Relaxed structures: InScNBi

Films of InScNBi with (11-20) faces were cut to different thicknesses. Each has the bulk's composition, and bare surfaces. Indices refer to the conventional cell of the ordered crystal (P3m1). The in-plane lattice was held at the bulk's, and all atoms relaxed.

InScNBi (P3m1), relaxed in PBE (Quantum ESPRESSO):
{"group": "P3m1", "cell": {"a": 3.588, "c": 8.171}, "sites": [["Bi", "1b", "1/3", "2/3", 0.8182], ["In", "1b", "1/3", "2/3", 0.4504], ["N", "1a", 0, 0, 0.3635], ["Sc", "1a", 0, 0, 0.1179]]}

The (11-20) surface of InScNBi (P3m1), 3.6 Å film, relaxed in PBE (Quantum ESPRESSO) (doubtful: the cells may differ in a second way, such as a distortion that only some of them made, so their differences needn't come from the stated change):
8
Lattice="8.1713 0 0 0 6.2143 0 0 0 14.7765" pbc="T T F"
In 4.408 2.679 6.139
Sc 6.831 5.719 6.725
Bi 1.365 3.965 7.076
N 5.781 1.101 7.309
N 5.781 4.208 7.467
Bi 1.365 0.858 7.701
Sc 6.831 2.611 8.051
In 4.408 5.787 8.638

The (11-20) surface of InScNBi (P3m1), 5.3 Å film, relaxed in PBE (Quantum ESPRESSO) (doubtful):
12
Lattice="8.1713 0 0 0 6.2143 0 0 0 16.553" pbc="T T F"
In 5.407 3.147 5.319
Sc 6.632 0.382 6.717
Bi 1.057 2.283 6.76
N 5.732 4.76 6.753
N 5.867 1.401 8.277
Sc 6.514 3.522 8.277
Bi 0.983 5.482 8.277
In 4.137 5.736 8.277
Sc 6.632 0.382 9.836
Bi 1.057 2.283 9.793
N 5.732 4.76 9.8
In 5.407 3.147 11.234
